Crystal record: Nb6ZrV2Cr3 (Cmmm)

Nb6ZrV2Cr3 was built from Nb2VMo (P4/mmm) by replacing Mo by Cr, then replacing 33.3% of the V by Zr in an ordered pattern.

PBEsol: plane-wave DFT, gave the structure
HSE06: hybrid DFT, relaxed for itself
MACE-MPA-0: machine-learned potential, relaxed for itself

Computing times, on virtual CPUs of a shared Intel Xeon server
Method | k-points | One run
PBEsol | 10×7×10 | 2 min on 2 CPUs
r2SCAN | 10×7×10 | 2.5 min on 2 CPUs
HSE06 | 10×7×10 | 2.1 min on 16 CPUs
MACE-MPA-0 | n/a | under 1 s on 1 CPU
One run is the wall time to compute the 12-atom cell from scratch, at fixed geometry with those k-points, plus any analysis of its bands, orbitals and charges, which differs between methods.

The properties listed below are for a state with no moment on Cr. HSE06 tends to make a metal's bands too wide and its moments too large, so a GGA is often nearer to measurement. The density of states is a broadened average over interpolated bands, and can be 20% or more from the value at the Fermi level itself. The k-mesh alone changes the proportions of a cell here by 1.4%, so axial ratios and single lattice constants are uncertain by about that much.

Property | Method and value
Formation energy (eV/atom) | PBEsol gives 0.115, HSE06 gives 0.358, MACE-MPA-0 gives 0.117
Volume per atom (Å³) | PBEsol gives 15.47, HSE06 gives 15.85, MACE-MPA-0 gives 16.11
Bulk modulus (GPa) | PBEsol gives 182, MACE-MPA-0 gives 165
Density of states within 0.4 eV of E_F (states/eV per atom) | PBEsol gives 1.34, HSE06 gives 0.91
Shear modulus (GPa) | PBEsol gives 15, MACE-MPA-0 gives 24

It has no band gap in PBEsol, and the states at the Fermi level are mainly Nb d, Cr d and V d. It has none in HSE06 either.

At 0 K, PBEsol finds no imaginary vibration at the zone centre, though r2SCAN in a DFT program finds it unstable against strain. In PBEsol it is unstable against its elements.

The crystal is orthorhombic (Cmmm). Its primitive cell in POSCAR format:
Nb6ZrV2Cr3
1.0
-3.0848 -3.0848 0
0 0 -6.393
6.2489 -3.1641 0
Zr V Nb Cr
1 2 6 3
Direct
0.5 0 0
0.8303 0 0.6607
0.1697 0 0.3393
0 0.7303 0
0.3294 0.7379 0.6587
0.6706 0.7379 0.3413
0 0.2697 0
0.3294 0.2621 0.6587
0.6706 0.2621 0.3413
0.5 0.5 0
0.8322 0.5 0.6644
0.1678 0.5 0.3356